Computed properties of BaSr2CaTe4 (Cmmm)

BaSr2CaTe4 was built from Ba3CaTe4 (Cmmm) by replacing 66.7% of the Ba by Sr in an ordered pattern.

Method
We optimised the atoms and lattice with plane-wave HSE06 in our DFT code, keeping the symmetry. For comparison we relaxed it with r2SCAN (our DFT code) and the machine-learned potential SevenNet-0.

Computing times, on virtual CPUs of a shared AMD EPYC server
Method | k-points | One run
HSE06 (our DFT code) | 3×3×5 | 77 s on 2 CPUs
r2SCAN (our DFT code) | 3×3×5 | 56 s on 1 CPU
TASK (GPAW) | 3×3×5 | not given
DD-RSH-CAM+SOC (our DFT code) | 2×2×3 | 4.9 min on 2 CPUs
SevenNet-0 | n/a | under 1 s on 1 CPU
One run is the wall time to compute the 8-atom cell from scratch, at fixed geometry with those k-points, plus any analysis of its bands, orbitals and charges, which differs between methods. One run of DD-RSH-CAM+SOC (our DFT code) leaves out the run for its permittivity.

Spin-orbit coupling is left out of the properties listed below, though the crystal holds Te.

Structure
data_BaSr2CaTe4
_symmetry_space_group_name_H-M 'Cmmm'
_symmetry_Int_Tables_number 65
_cell_length_a 9.483
_cell_length_b 13.405
_cell_length_c 4.739
_cell_angle_alpha 90
_cell_angle_beta 90
_cell_angle_gamma 90
loop_
_atom_site_label
_atom_site_fract_x
_atom_site_fract_y
_atom_site_fract_z
Ca1 0 0.5 0
Te1 0.2666 0 0.5
Te2 0 0.2584 0
Ba1 0 0 0
Sr1 0.25 0.25 0.5

Stability
At 0 K, HSE06 finds no imaginary vibration at the zone centre. Its HSE06 energy of mixing from Ba3CaTe4 and Sr3CaTe4 in the Cmmm structure is −4 meV/atom.

Properties
Band gap (eV): HSE06 gives 2.32, r2SCAN gives 1.99
Formation energy (eV/atom): HSE06 gives −1.941, r2SCAN gives −2.021, SevenNet-0 gives −1.756
Volume per atom (Å³): HSE06 gives 37.65, r2SCAN gives 37.84, SevenNet-0 gives 38.31
Bulk modulus (GPa): SevenNet-0 gives 28
Harmonic-mean hole mass (m_e): r2SCAN gives 0.39

In HSE06 the gap is nearly direct. PBEsol+D3(BJ)-ATM in our DFT code disagrees on the band gap, giving 1.29 eV. TASK in the program GPAW disagrees on the band gap, giving 2.92 eV.